Relaxed structures: CrGaSe3

In CrGaSe3, one Ga atom in 6 was replaced by Al or Ge. All runs used one cell of 30 atoms, in which the atoms and the lattice relaxed.

CrGaSe3 (P-1), spin-polarized, relaxed in r2SCAN+rVV10:
{"group": "P-1", "cell": {"a": 3.727, "b": 6.292, "c": 10.09, "alpha": 97.12, "beta": 90.03, "gamma": 90.01}, "sites": [["Cr", "2i", 0.2496, 0.4642, 0.3369], ["Ga", "2i", 0.2502, 0.9966, 0.7564], ["Se", "2i", 0.2497, 0.1638, 0.1419], ["Se", "2i", 0.2502, 0.7329, 0.5513], ["Se", "2i", 0.2506, 0.371, 0.7862]]}

CrGaSe3 (P-1), spin-polarized, relaxed in rVV10:
{"group": "P-1", "cell": {"a": 3.788, "b": 6.419, "c": 10.036, "alpha": 96.67, "beta": 90.02, "gamma": 90.02}, "sites": [["Cr", "2i", 0.2495, 0.4634, 0.3352], ["Ga", "2i", 0.25, 0.002, 0.7598], ["Se", "2i", 0.25, 0.1667, 0.1387], ["Se", "2i", 0.2503, 0.7299, 0.5504], ["Se", "2i", 0.2506, 0.3765, 0.7918]]}

Al substituting for Ga in CrGaSe3 (P-1), 1 in 6, spin-polarized, relaxed in r2SCAN+rVV10:
30
Lattice="-6.2856 3.7272 -0.026 6.285 7.4534 0.0219 1.2857 -3.7234 -10.0254" pbc="T T T"
Se -4.167 0.941 -8.62
Se 2.113 0.925 -8.595
Se 2.134 4.66 -8.599
Se -1.279 -0.929 -7.863
Se -1.329 2.799 -7.892
Se 4.96 2.789 -7.867
Ga 0.989 2.801 -7.586
Ga 0.993 6.522 -7.587
Al 1.033 -0.932 -7.54
Cr -2.516 0.928 -6.667
Cr -2.525 4.662 -6.665
Cr 3.776 4.661 -6.643
Se -3.92 2.793 -5.534
Se 2.385 2.803 -5.526
Se 2.39 6.52 -5.528
Se -1.103 0.937 -4.51
Se -1.104 4.661 -4.515
Se 5.185 4.657 -4.483
Cr -2.483 2.799 -3.395
Cr 3.8 2.798 -3.371
Cr 3.801 6.524 -3.373
Ga 0.29 4.661 -2.451
Ga 0.291 0.934 -2.446
Ga 0.291 8.386 -2.448
Se -3.679 4.663 -2.166
Se 2.606 4.662 -2.143
Se 2.608 8.388 -2.143
Se -0.852 2.799 -1.438
Se -0.85 6.523 -1.436
Se 5.436 6.524 -1.412

Al substituting for Ga in CrGaSe3 (P-1), 1 in 6, spin-polarized, relaxed in rVV10:
30
Lattice="-6.4053 3.7865 -0.0601 6.4033 7.5696 0.0609 1.2533 -3.7864 -9.9745" pbc="T T T"
Se 2.124 0.929 -8.58
Se -4.27 0.966 -8.639
Se 2.163 4.734 -8.588
Se -1.345 -0.943 -7.882
Se -1.422 2.844 -7.921
Se 4.988 2.827 -7.862
Ga 0.943 2.846 -7.587
Ga 0.948 6.623 -7.586
Al 1 -0.948 -7.524
Cr -2.595 0.942 -6.67
Cr -2.612 4.733 -6.668
Cr 3.818 4.732 -6.611
Se -4.017 2.833 -5.529
Se 2.419 2.847 -5.483
Se 2.428 6.618 -5.485
Se -1.17 0.952 -4.501
Se -1.174 4.732 -4.507
Se 5.239 4.727 -4.437
Cr -2.555 2.841 -3.374
Cr 3.848 2.839 -3.317
Cr 3.85 6.624 -3.316
Ga 0.301 0.945 -2.391
Ga 0.3 4.73 -2.398
Ga 0.301 8.514 -2.391
Se -3.742 4.734 -2.119
Se 2.662 4.731 -2.062
Se 2.665 8.516 -2.058
Se -0.913 2.839 -1.397
Se -0.909 6.621 -1.393
Se 5.496 6.621 -1.331

Ge substituting for Ga in CrGaSe3 (P-1), 1 in 6, spin-polarized, relaxed in r2SCAN+rVV10:
30
Lattice="-6.3369 3.7121 -0.0831 6.3465 7.44 0.0698 1.2043 -3.7047 -9.8738" pbc="T T T"
Se -4.399 1.024 -8.451
Se 2.012 4.642 -8.47
Se 1.994 0.857 -8.367
Se -1.59 -0.928 -7.997
Se -1.415 2.779 -7.859
Se 4.908 2.793 -7.783
Ga 0.889 2.785 -7.426
Ga 0.877 6.51 -7.444
Ge 0.702 -0.9 -7.187
Cr -2.636 0.924 -6.638
Cr -2.593 4.639 -6.607
Cr 3.698 4.667 -6.573
Se -3.794 2.79 -5.417
Se 2.372 2.796 -5.405
Se 2.35 6.519 -5.413
Se -1.087 0.909 -4.507
Se -1.088 4.661 -4.487
Se 5.223 4.669 -4.45
Cr -2.451 2.791 -3.343
Cr 3.851 2.8 -3.291
Cr 3.852 6.518 -3.305
Ga 0.34 0.923 -2.454
Ga 0.328 8.374 -2.47
Ga 0.335 4.656 -2.44
Se -3.68 4.649 -2.139
Se 2.65 4.665 -2.067
Se 2.646 8.375 -2.08
Se -0.783 2.785 -1.421
Se -0.819 6.521 -1.444
Se 5.518 6.517 -1.368

Ge substituting for Ga in CrGaSe3 (P-1), 1 in 6, spin-polarized, relaxed in rVV10:
30
Lattice="-6.4787 3.7777 -0.1338 6.4835 7.5634 0.1249 1.1498 -3.7717 -9.7566" pbc="T T T"
Se -4.574 1.048 -8.413
Se 1.994 4.716 -8.389
Se 1.959 0.86 -8.273
Se -1.717 -0.954 -7.972
Se -1.565 2.822 -7.878
Se 4.906 2.832 -7.734
Ga 0.785 2.827 -7.381
Ga 0.78 6.617 -7.394
Ge 0.599 -0.922 -7.026
Cr -2.775 0.924 -6.63
Cr -2.733 4.718 -6.591
Cr 3.709 4.741 -6.493
Se -3.874 2.828 -5.367
Se 2.393 2.837 -5.306
Se 2.371 6.62 -5.308
Se -1.157 0.93 -4.495
Se -1.164 4.745 -4.472
Se 5.294 4.754 -4.39
Cr -2.521 2.846 -3.296
Cr -2.557 6.626 -3.343
Cr 3.925 6.629 -3.224
Ga 0.373 0.94 -2.402
Ga 0.368 4.737 -2.39
Ga 0.361 8.514 -2.405
Se -3.743 4.736 -2.07
Se 2.729 4.746 -1.957
Se 2.727 8.514 -1.961
Se -0.815 2.835 -1.378
Se -0.859 6.63 -1.404
Se 5.618 6.624 -1.277
